Crystal record: AgAuPdInSn4 (Pm)

This crystal was derived from Au2CuInSn4 (P2/m; itself made from AuSn by substitution) by replacing Cu by Pd, then making a 2 + 2 superlattice of Au and Ag (001) planes (on the ordered crystal's own axes).

Structure relaxed by r2SCAN in the program VASP. Relaxed separately: PBEsol (GPAW) and the machine-learned potential PET-MAD-S 1.6.

Computing times, on virtual CPUs of a shared AMD EPYC server
Method | k-points | One run
r2SCAN (VASP) | 7×5×2 | not given
r2SCAN (GPAW) | 7×5×2 | 11 min on 8 CPUs
PBEsol (GPAW) | 7×5×2 | 4.5 min on 8 CPUs
rSCAN (GPAW) | 7×5×2 | 10 min on 8 CPUs
PET-MAD-S 1.6 | n/a | under 1 s on 1 CPU
One run is the wall time to compute the 16-atom cell from scratch, at fixed geometry with those k-points, plus any analysis of its bands, orbitals and charges, which differs between methods.

The density of states is a broadened average over interpolated bands, and can be 20% or more from the value at the Fermi level itself. The k-mesh alone can make changes of about 3% in the density of states, so its trend here is hardly resolved.

The crystal is monoclinic (Pm). Its primitive cell in extended XYZ format, in Å:
16
Lattice="4.3618 0 0 0 5.6248 0.0762 0 -0.399 15.4979" pbc="T T T"
Pd 0 2.365 15.51
Pd 0 2.657 7.806
In 2.181 5.52 3.915
In 2.181 -0.295 11.651
Sn 2.181 1.395 6.626
Sn 2.181 1.183 14.324
Sn 2.181 3.956 1.239
Sn 2.181 3.901 8.96
Sn 0 1.591 2.44
Sn 0 1.373 10.192
Sn 0 3.94 5.409
Sn 0 3.572 13.107
Ag 0 5.576 0.089
Ag 2.181 2.702 3.97
Au 0 -0.154 7.745
Au 2.181 2.525 11.609

Formation energy (eV/atom): r2SCAN gives −0.120, PBEsol gives −0.189, PET-MAD-S 1.6 gives −0.120
Volume per atom (Å³): r2SCAN gives 23.77, PBEsol gives 23.10, PET-MAD-S 1.6 gives 23.62
Bulk modulus (GPa): PET-MAD-S 1.6 gives 65
Density of states within 0.4 eV of E_F (states/eV per atom): r2SCAN gives 0.40, PBEsol gives 0.42

It has no band gap in r2SCAN. Local-orbital optB88-vdW in the program CP2K disagrees on the volume per atom, giving 25.53 Å³.

At 0 K, PET-MAD-S 1.6 finds no imaginary vibration in a supercell of 64 atoms.